Relaxed structures: In3GaAsSb3

In In3GaAsSb3, a fraction x of the Ga atoms was replaced by Al. Every composition used one cell of 16 atoms with 2 of these sites, and the atoms and the lattice relaxed.

In3GaAsSb3 (Cm), relaxed in PBEsol (VASP):
{"group": "Cm", "cell": {"a": 7.724, "b": 4.47, "c": 14.835, "beta": 100.08}, "sites": [["As", "2a", 0.4385, 0.5, 0.8148], ["Ga", "2a", 0.2489, 0.5, 0.2471], ["In", "2a", 0.2539, 0, 0.7605], ["In", "2a", 0.4983, 0.5, 0.9952], ["In", "2a", 0.4987, 0, 0.4962], ["Sb", "2a", 0.1884, 0.5, 0.066], ["Sb", "2a", 0.1889, 0, 0.5671], ["Sb", "2a", 0.4343, 0, 0.3032]]}

In3GaAsSb3 (Cm), relaxed in N12 (VASP):
{"group": "Cm", "cell": {"a": 7.732, "b": 4.473, "c": 14.844, "beta": 100.08}, "sites": [["As", "2a", 0.4386, 0.5, 0.815], ["Ga", "2a", 0.2493, 0.5, 0.2469], ["In", "2a", 0.2538, 0, 0.7605], ["In", "2a", 0.4981, 0.5, 0.9951], ["In", "2a", 0.4986, 0, 0.4965], ["Sb", "2a", 0.1882, 0.5, 0.0657], ["Sb", "2a", 0.1887, 0, 0.5669], ["Sb", "2a", 0.4348, 0, 0.3034]]}

In3GaAsSb3 (Cm), relaxed in r2SCAN (VASP):
{"group": "Cm", "cell": {"a": 7.765, "b": 4.489, "c": 14.898, "beta": 100.06}, "sites": [["As", "2a", 0.4384, 0.5, 0.8151], ["Ga", "2a", 0.2484, 0.5, 0.2467], ["In", "2a", 0.2535, 0, 0.7604], ["In", "2a", 0.4987, 0.5, 0.9954], ["In", "2a", 0.4991, 0, 0.4964], ["Sb", "2a", 0.1887, 0.5, 0.0657], ["Sb", "2a", 0.1893, 0, 0.5669], ["Sb", "2a", 0.434, 0, 0.3032]]}

In6AlGaAs2Sb6 (Cm), relaxed in N12 (VASP):
{"group": "Cm", "cell": {"a": 29.325, "b": 4.472, "c": 7.73, "beta": 94.97}, "sites": [["Al", "2a", 0.1235, 0.5, 0.8745], ["As", "2a", 0.4075, 0, 0.4688], ["As", "2a", 0.4076, 0.5, 0.9687], ["Ga", "2a", 0.1234, 0, 0.3744], ["In", "2a", 0.2482, 0, 0.7495], ["In", "2a", 0.2483, 0.5, 0.2496], ["In", "2a", 0.3803, 0.5, 0.6263], ["In", "2a", 0.3804, 0, 0.1263], ["In", "2a", 0.4975, 0, 0.4996], ["In", "2a", 0.4976, 0.5, 0.9991], ["Sb", "2a", 0.0328, 0, 0.3446], ["Sb", "2a", 0.0331, 0.5, 0.8447], ["Sb", "2a", 0.1514, 0, 0.7177], ["Sb", "2a", 0.1516, 0.5, 0.2169], ["Sb", "2a", 0.2835, 0.5, 0.5947], ["Sb", "2a", 0.2835, 0, 0.0947]]}

In6AlGaAs2Sb6 (Cm), relaxed in r2SCAN (VASP):
{"group": "Cm", "cell": {"a": 29.46, "b": 4.492, "c": 7.77, "beta": 94.99}, "sites": [["Al", "2a", 0.1235, 0.5, 0.8743], ["As", "2a", 0.4074, 0.5, 0.9695], ["As", "2a", 0.4076, 0, 0.4691], ["Ga", "2a", 0.1234, 0, 0.3749], ["In", "2a", 0.2482, 0.5, 0.2497], ["In", "2a", 0.2484, 0, 0.7488], ["In", "2a", 0.3801, 0, 0.1269], ["In", "2a", 0.3804, 0.5, 0.6269], ["In", "2a", 0.4975, 0.5, 0.9992], ["In", "2a", 0.4976, 0, 0.4989], ["Sb", "2a", 0.0326, 0.5, 0.8442], ["Sb", "2a", 0.0329, 0, 0.3442], ["Sb", "2a", 0.1516, 0.5, 0.2182], ["Sb", "2a", 0.1517, 0, 0.7165], ["Sb", "2a", 0.2833, 0, 0.0943], ["Sb", "2a", 0.2837, 0.5, 0.5944]]}

In3AlAsSb3 (Cm), relaxed in PBEsol (VASP):
{"group": "Cm", "cell": {"a": 7.739, "b": 4.479, "c": 14.844, "beta": 100.09}, "sites": [["Al", "2a", 0.2492, 0.5, 0.2474], ["As", "2a", 0.4383, 0.5, 0.8144], ["In", "2a", 0.2538, 0, 0.7607], ["In", "2a", 0.498, 0.5, 0.9945], ["In", "2a", 0.499, 0, 0.4969], ["Sb", "2a", 0.188, 0.5, 0.0652], ["Sb", "2a", 0.189, 0, 0.5673], ["Sb", "2a", 0.4346, 0, 0.3037]]}

In3AlAsSb3 (Cm), relaxed in N12 (VASP):
{"group": "Cm", "cell": {"a": 7.729, "b": 4.471, "c": 14.824, "beta": 100.08}, "sites": [["Al", "2a", 0.2484, 0.5, 0.2471], ["As", "2a", 0.4391, 0.5, 0.8152], ["In", "2a", 0.2543, 0, 0.7607], ["In", "2a", 0.4984, 0.5, 0.9953], ["In", "2a", 0.4988, 0, 0.4963], ["Sb", "2a", 0.1885, 0.5, 0.0661], ["Sb", "2a", 0.189, 0, 0.5669], ["Sb", "2a", 0.4335, 0, 0.3025]]}

In3AlAsSb3 (Cm), relaxed in r2SCAN (VASP):
{"group": "Cm", "cell": {"a": 7.776, "b": 4.495, "c": 14.906, "beta": 100.06}, "sites": [["Al", "2a", 0.2492, 0.5, 0.2472], ["As", "2a", 0.4381, 0.5, 0.8148], ["In", "2a", 0.2533, 0, 0.7605], ["In", "2a", 0.4983, 0.5, 0.9949], ["In", "2a", 0.4991, 0, 0.4968], ["Sb", "2a", 0.1884, 0.5, 0.0653], ["Sb", "2a", 0.1891, 0, 0.5671], ["Sb", "2a", 0.4345, 0, 0.3034]]}
